Relaxed structures: Cu3Sn

Shear strain was applied to Cu3Sn between [010] and [100]. The strain is the decrease of the right angle between them, in hundredths of a radian. Only the atoms relaxed in the strained cells.

Cu3Sn (Pmmn), relaxed in optPBE-vdW (VASP):
{"group": "Pmmn", "origin": 2, "cell": {"a": 4.329, "b": 5.573, "c": 4.949}, "sites": [["Cu", "2a", 0.25, 0.25, 0.2098], ["Cu", "4e", 0.25, 0.5041, 0.6522], ["Sn", "2b", 0.25, 0.75, 0.1519]]}

Cu3Sn (Pmmn), +1.5% shear strain between [010] and [100], relaxed in r2SCAN (VASP):
{"group": "P2/c", "cell": {"a": 4.283, "b": 4.801, "c": 6.899, "beta": 127.52}, "sites": [["Cu", "2e", 0, 0.2013, 0.75], ["Cu", "4g", 0.2527, 0.3452, 0.5032], ["Sn", "2f", 0.5, 0.1576, 0.25]]}

Cu3Sn (Pmmn), +1.5% shear strain between [010] and [100], relaxed in PBEsol (VASP):
{"group": "P2/c", "cell": {"a": 4.26, "b": 4.787, "c": 6.855, "beta": 127.55}, "sites": [["Cu", "2e", 0, 0.2014, 0.75], ["Cu", "4g", 0.2525, 0.3457, 0.503], ["Sn", "2f", 0.5, 0.1559, 0.25]]}

Cu3Sn (Pmmn), +1.5% shear strain between [010] and [100], relaxed in optPBE-vdW (VASP):
{"group": "P2/c", "cell": {"a": 4.329, "b": 4.952, "c": 7.005, "beta": 127.3}, "sites": [["Cu", "2e", 0, 0.2098, 0.75], ["Cu", "4g", 0.2537, 0.348, 0.5041], ["Sn", "2f", 0.5, 0.1518, 0.25]]}

Cu3Sn (Pmmn), +3% shear strain between [010] and [100], relaxed in r2SCAN (VASP):
{"group": "P2/c", "cell": {"a": 4.284, "b": 4.801, "c": 6.848, "beta": 126.98}, "sites": [["Cu", "2e", 0, 0.2007, 0.75], ["Cu", "4g", 0.2521, 0.3455, 0.5032], ["Sn", "2f", 0.5, 0.1574, 0.25]]}

Cu3Sn (Pmmn), +3% shear strain between [010] and [100], relaxed in PBEsol (VASP):
{"group": "P2/c", "cell": {"a": 4.26, "b": 4.787, "c": 6.805, "beta": 127.02}, "sites": [["Cu", "2e", 0, 0.201, 0.75], ["Cu", "4g", 0.2519, 0.3461, 0.5029], ["Sn", "2f", 0.5, 0.1556, 0.25]]}

Cu3Sn (Pmmn), +3% shear strain between [010] and [100], relaxed in optPBE-vdW (VASP):
{"group": "P2/c", "cell": {"a": 4.329, "b": 4.952, "c": 6.954, "beta": 126.77}, "sites": [["Cu", "2e", 0, 0.2095, 0.75], ["Cu", "4g", 0.2533, 0.3483, 0.504], ["Sn", "2f", 0.5, 0.1515, 0.25]]}

Cu3Sn (Pmmn), +4.5% shear strain between [010] and [100], relaxed in r2SCAN (VASP):
{"group": "P2/c", "cell": {"a": 4.284, "b": 4.801, "c": 6.797, "beta": 126.44}, "sites": [["Cu", "2e", 0, 0.1999, 0.75], ["Cu", "4g", 0.2515, 0.3461, 0.503], ["Sn", "2f", 0.5, 0.157, 0.25]]}

Cu3Sn (Pmmn), +4.5% shear strain between [010] and [100], relaxed in PBEsol (VASP):
{"group": "P2/c", "cell": {"a": 4.261, "b": 4.787, "c": 6.755, "beta": 126.48}, "sites": [["Cu", "2e", 0, 0.2002, 0.75], ["Cu", "4g", 0.2513, 0.3467, 0.5028], ["Sn", "2f", 0.5, 0.1551, 0.25]]}

Cu3Sn (Pmmn), +4.5% shear strain between [010] and [100], relaxed in optPBE-vdW (VASP):
{"group": "P2/c", "cell": {"a": 4.33, "b": 4.952, "c": 6.903, "beta": 126.23}, "sites": [["Cu", "2e", 0, 0.2087, 0.75], ["Cu", "4g", 0.2528, 0.349, 0.5038], ["Sn", "2f", 0.5, 0.1511, 0.25]]}
